Relaxed structures: Co3S4

One point defect at a time was put into Co3S4: Co vacancy (4-fold site); S interstitial; Co interstitial. The perfect cell has 28 atoms. Its lattice was held, and the atoms relaxed.

A neutral Co vacancy (4-fold site) in Co3S4 (I41/amd), 28-atom cell, relaxed in PBEsol (VASP):
{"group": "P-4m2", "cell": {"a": 6.469, "c": 9.148}, "sites": [["Co", "1a", 0, 0, 0], ["Co", "2g", 0, 0.5, 0.7497], ["Co", "4j", 0, 0.2563, 0.3722], ["Co", "4k", 0.2461, 0.5, 0.1277], ["S", "4j", 0, 0.2347, 0.6176], ["S", "4j", 0, 0.2631, 0.1312], ["S", "4k", 0.2329, 0.5, 0.3666], ["S", "4k", 0.2645, 0.5, 0.8822]]}

A neutral S interstitial in Co3S4 (I41/amd), 28-atom cell, relaxed in PBEsol (VASP):
29
Lattice="4.5741 -4.5741 0 4.5741 4.5741 0 0 0 9.1482" pbc="T T T"
S 3.602 -3.425 0.951
S 1.085 -1.011 1.041
S 5.761 -1.121 1.16
Co 8.027 -1.027 1.161
Co 1.248 1.22 1.188
S 3.479 1.377 1.425
Co 2.34 -2.232 2.2
S 5.714 1.121 3.346
S 5.795 -3.306 3.373
Co 5.739 -1.081 3.39
S 7.97 -1.109 3.398
S 3.516 -1.028 3.439
Co 3.505 1.219 3.564
Co 4.567 -4.456 4.716
Co 3.346 -1.085 5.648
S 5.575 -1.06 5.585
Co 5.497 1.104 5.561
S 7.647 1.281 5.628
S 3.38 1.099 5.671
S 5.738 3.222 5.663
S 5.193 -3.699 6.789
Co 6.762 -2.266 6.893
S 3.375 -1.359 7.836
Co 7.901 1.09 7.857
S 5.692 1.197 7.896
Co 5.717 3.368 7.889
S 8.053 -1.049 8.081
S 2.317 0.925 8.495
Co 4.337 0.07 9.112

A neutral Co interstitial in Co3S4 (I41/amd), 28-atom cell, relaxed in PBEsol (VASP):
29
Lattice="4.5741 -4.5741 0 4.5741 4.5741 0 0 0 9.1482" pbc="T T T"
Co 5.574 -3.387 1.077
S 5.728 -1.154 1.141
S 1.027 -1.027 1.1
Co 7.961 -1 1.077
S 3.291 1.283 1.135
S 3.397 -3.397 1.286
Co 2.182 -2.182 2.393
S 5.759 -3.296 3.25
S 7.87 -1.184 3.25
Co 5.673 -1.099 3.395
Co 3.369 1.206 3.405
S 3.481 -0.976 3.454
S 5.55 1.093 3.454
Co 4.549 -4.549 4.36
S 3.286 -3.286 5.494
S 1.213 -1.213 5.567
S 5.618 -1.044 5.622
S 3.468 1.106 5.626
Co 3.42 -1.093 5.685
Co 5.667 1.154 5.685
Co 4.505 -4.505 6.634
Co 6.83 -2.256 6.805
S 3.371 -1.245 7.943
S 5.819 1.203 7.943
S 1.103 1.102 8.021
S 3.472 3.471 8.021
Co 1.206 -1.206 8.114
Co 3.392 -3.392 8.377
Co 4.512 0.062 9.112
